Computed properties of ZnCd3As8 (P-3m1)

ZnCd3As8 was derived from HgAs2 (P-3m1) by replacing Hg by Cd, then replacing 25% of the Cd by Zn in an ordered pattern.

The geometry is from r2SCAN (our DFT code, 500 eV cutoff) under symmetry constraints. Values from the hybrid HSE06 (our DFT code), PBEsol (our DFT code) and the machine-learned potential MACE-MPA-0 follow a separate relaxation.

Computing times, on virtual CPUs of a shared AMD EPYC server
Method | k-points | One run
r2SCAN (our DFT code) | 6×5×5 | 60 s on 1 CPU
PBEsol (our DFT code) | 6×5×5 | 43 s on 1 CPU
r2SCAN+rVV10 (VASP) | 6×5×5 | not given
HSE06 (our DFT code) | 6×5×5 | 50 s on 8 CPUs
MACE-MPA-0 | n/a | under 1 s on 1 CPU
One run is the wall time to compute the 12-atom cell from scratch, at fixed geometry with those k-points, plus any analysis of its bands, orbitals and charges, which differs between methods.

HSE06 tends to make a metal's bands too wide and its moments too large, so a GGA is often nearer to measurement. The density of states is a broadened average over interpolated bands, and can be 20% or more from the value at the Fermi level itself.

The crystal is trigonal (P-3m1). Its primitive cell in POSCAR format:
ZnCd3As8
1.0
0 0 5.2235
7.5171 0 0
-3.7585 6.51 0
As Zn Cd
8 1 3
Direct
0.3561 0.1623 0.3247
0.3561 0.1623 0.8377
0.3788 0.6667 0.3333
0.3561 0.6753 0.8377
0.6439 0.3247 0.1623
0.6212 0.3333 0.6667
0.6439 0.8377 0.1623
0.6439 0.8377 0.6753
0 0 0
0 0 0.5
0 0.5 0
0 0.5 0.5

Property | r2SCAN | HSE06 | PBEsol | MACE-MPA-0
Formation energy (eV/atom) | 0.097 | 0.113 | 0.095 | 0.100
Volume per atom (Å³) | 21.30 | 21.54 | 20.65 | 22.42
Bulk modulus (GPa) | n/a | n/a | 56 | n/a
Density of states within 0.4 eV of E_F (states/eV per atom) | 0.36 | 0.31 | 0.38 | n/a
Shear modulus (GPa) | n/a | n/a | 21 | n/a
Debye temperature from elasticity (K) | n/a | n/a | 216 | n/a

It has no band gap in r2SCAN. It has none in HSE06 either.

At 0 K, r2SCAN finds no imaginary vibration at the zone centre, though MACE-MPA-0 finds almost no stiffness against one strain. In r2SCAN it is unstable against its elements.